Relaxed structures: Ba2ZrTiO6

One point defect at a time was put into Ba2ZrTiO6: Ti interstitial; F interstitial. The perfect cell has 30 atoms. Its lattice was held, and the atoms relaxed.

A neutral Ti interstitial in Ba2ZrTiO6 (Fm-3m), 30-atom cell, spin-polarized, relaxed in r2SCAN:
31
Lattice="2.8959 -1.672 -4.7291 -2.8959 -5.0159 0 -5.7919 6.6879 -9.4581" pbc="T T T"
O -7.23 0.842 -11.756
O -4.429 1.021 -11.793
O -2.916 3.503 -11.797
Ti -5.837 0.099 -10.616
Ba -2.974 1.706 -9.56
O -4.447 -0.837 -9.461
O -5.777 1.777 -9.503
O -4.325 4.346 -9.463
O -1.59 -0.73 -9.262
Zr -2.949 -1.778 -8.272
Zr -5.815 3.559 -8.329
Ba -6.057 0.607 -7.303
O -1.559 1.87 -7.305
O -1.47 -2.536 -7.004
Ba 0.058 -0.127 -7.042
O -4.255 2.524 -7.04
O -3.624 -0.523 -6.726
Ti -2.479 3.294 -6.54
Ti -0.035 -3.348 -5.89
Ti -3.021 1.228 -5.772
Ba -0.051 -6.587 -4.759
O 1.388 -4.13 -4.773
O -1.55 0.612 -4.75
O -1.436 -4.186 -4.722
O 0.015 -1.766 -4.718
O -2.828 3.155 -4.68
Ba -2.798 -1.842 -4.559
Zr 0 -0.061 -3.505
O -2.958 -3.337 -2.31
Ba -0.03 -3.323 -2.35
O -1.512 -0.908 -2.306

A neutral Ti interstitial in Ba2ZrTiO6 (Fm-3m), 30-atom cell, spin-polarized, relaxed in PBEsol (doubtful):
31
Lattice="2.8787 -1.662 -4.7009 -2.8787 -4.9861 0 -5.7574 6.6481 -9.4018" pbc="T T T"
O -7.18 0.847 -11.682
O -4.394 1.015 -11.728
O -2.888 3.491 -11.734
Ti -5.783 0.103 -10.574
Ba -2.957 1.697 -9.512
O -5.712 1.78 -9.475
O -4.408 -0.831 -9.418
O -4.281 4.332 -9.415
O -1.585 -0.729 -9.197
Zr -5.772 3.543 -8.289
Zr -2.961 -1.774 -8.205
Ba -6.012 0.608 -7.328
O -1.573 1.867 -7.256
Ba 0.048 -0.132 -6.994
O -4.214 2.519 -6.983
O -1.478 -2.504 -6.942
O -3.651 -0.522 -6.652
Ti -2.476 3.284 -6.45
Ti -0.042 -3.327 -5.856
Ti -3.031 1.194 -5.733
O 1.383 -4.111 -4.75
Ba -0.059 -6.541 -4.744
O -1.429 -4.16 -4.693
O 0.026 -1.761 -4.681
O -1.553 0.576 -4.742
O -2.758 3.093 -4.624
Ba -2.767 -1.835 -4.519
Zr -0.004 -0.057 -3.486
O -2.954 -3.31 -2.298
Ba -0.027 -3.297 -2.344
O -1.507 -0.898 -2.293

A neutral F interstitial in Ba2ZrTiO6 (Fm-3m), 30-atom cell, spin-polarized, relaxed in r2SCAN:
31
Lattice="2.8959 -1.672 -4.7291 -2.8959 -5.0159 0 -5.7919 6.6879 -9.4581" pbc="T T T"
O -4.344 0.785 -11.747
O -2.908 3.413 -11.747
Ti -5.756 -0.029 -10.577
O -6.481 1.685 -10.253
O -4.382 -0.832 -9.461
O -1.39 -0.736 -9.364
Ba -2.739 1.744 -9.358
O -4.286 4.162 -9.43
O -2.806 -3.331 -9.298
F -5.086 1.505 -8.671
Zr -2.877 -1.592 -8.155
Zr -5.816 3.441 -8.195
O -1.404 -2.447 -6.955
Ba -0.007 0.088 -7.005
O -2.914 0.153 -6.966
O -4.358 -2.45 -6.94
Ba -5.785 -0.015 -6.871
O -4.231 2.714 -6.769
Ti -0.027 -3.257 -5.842
Ti -2.916 1.763 -5.83
O -1.424 -4.079 -4.702
O 1.408 -4.065 -4.656
O -0.053 -1.638 -4.729
Ba 2.758 -1.606 -4.665
O -1.491 0.921 -4.681
Ba -2.908 -1.587 -4.636
Zr -0.052 0.11 -3.492
Ba -0.02 -3.209 -2.398
O 1.429 -0.971 -2.443
O -2.909 -3.228 -2.257
O -1.518 -0.789 -2.261

A neutral F interstitial in Ba2ZrTiO6 (Fm-3m), 30-atom cell, spin-polarized, relaxed in PBEsol:
31
Lattice="2.8787 -1.662 -4.7009 -2.8787 -4.9861 0 -5.7574 6.6481 -9.4018" pbc="T T T"
O -4.332 5.678 -11.827
O -4.319 0.776 -11.679
O -2.895 3.395 -11.681
Ti -5.723 -0.012 -10.503
O -6.46 1.696 -10.198
O -4.349 -0.846 -9.41
O -4.259 4.134 -9.377
O -1.381 -0.731 -9.31
Ba -2.714 1.74 -9.305
O -2.785 -3.319 -9.242
F -5.048 1.463 -8.633
Zr -2.86 -1.579 -8.104
Zr -5.777 3.413 -8.147
Ba -0.006 0.088 -6.962
O -4.334 -2.436 -6.899
O -1.395 -2.427 -6.91
O -2.898 0.153 -6.927
Ba -5.757 -0.017 -6.821
O -4.218 2.703 -6.74
Ti -0.021 -3.245 -5.805
Ti -2.898 1.753 -5.795
O -1.416 -4.052 -4.669
O -0.052 -1.619 -4.693
O -1.485 0.915 -4.657
O 1.395 -4.032 -4.627
Ba -2.89 -1.577 -4.608
Ba 2.739 -1.6 -4.631
Zr -0.053 0.11 -3.472
Ba -0.012 -3.189 -2.385
O -2.893 -3.204 -2.242
O -1.506 -0.78 -2.245
